Relaxed structures: MnPdPtNi

Hydrostatic pressure was applied to MnPdPtNi. The atoms and the lattice relaxed at each pressure.

MnPdPtNi (Pmmm), at 4 GPa, spin-polarized, relaxed in PBE (VASP):
{"group": "Pmmm", "cell": {"a": 3.683, "b": 3.827, "c": 3.86}, "sites": [["Mn", "1a", 0, 0, 0], ["Ni", "1g", 0, 0.5, 0.5], ["Pd", "1d", 0.5, 0, 0.5], ["Pt", "1f", 0.5, 0.5, 0]]}

MnPdPtNi (Pmmm), at 8 GPa, spin-polarized, relaxed in PBE (VASP):
{"group": "Pmmm", "cell": {"a": 3.658, "b": 3.803, "c": 3.835}, "sites": [["Mn", "1a", 0, 0, 0], ["Ni", "1g", 0, 0.5, 0.5], ["Pd", "1d", 0.5, 0, 0.5], ["Pt", "1f", 0.5, 0.5, 0]]}

MnPdPtNi (Pmmm), at 16 GPa, spin-polarized, relaxed in PBE (VASP):
{"group": "Pmmm", "cell": {"a": 3.616, "b": 3.763, "c": 3.79}, "sites": [["Mn", "1a", 0, 0, 0], ["Ni", "1g", 0, 0.5, 0.5], ["Pd", "1d", 0.5, 0, 0.5], ["Pt", "1f", 0.5, 0.5, 0]]}
